Relaxed structures: TaC

Films of TaC with (110) faces were cut to different thicknesses. Each has the bulk's composition, and bare surfaces. The in-plane lattice was held at the bulk's, and all atoms relaxed.

The (110) surface of TaC (Fm-3m), 7.9 Å film, relaxed in PBEsol (GPAW):
10
Lattice="3.142 0 0 0 4.4435 0 0 0 19.284" pbc="T T F"
C 1.571 0 6.485
Ta 1.571 2.222 6.694
Ta 0 0 7.973
C 0 2.222 8.062
C 1.571 0 9.642
Ta 1.571 2.222 9.642
C 0 2.222 11.222
Ta 0 0 11.311
Ta 1.571 2.222 12.59
C 1.571 0 12.799

The (110) surface of TaC (Fm-3m), 11.0 Å film, relaxed in PBEsol (GPAW):
14
Lattice="3.142 0 0 0 4.4435 0 0 0 22.4261" pbc="T T F"
C 1.571 0 6.477
Ta 1.571 2.222 6.675
Ta 0 0 8
C 0 2.222 8.055
C 1.571 0 9.645
Ta 1.571 2.222 9.62
Ta 0 0 11.213
C 0 2.222 11.213
C 1.571 0 12.781
Ta 1.571 2.222 12.806
Ta 0 0 14.426
C 0 2.222 14.371
Ta 1.571 2.222 15.751
C 1.571 0 15.949
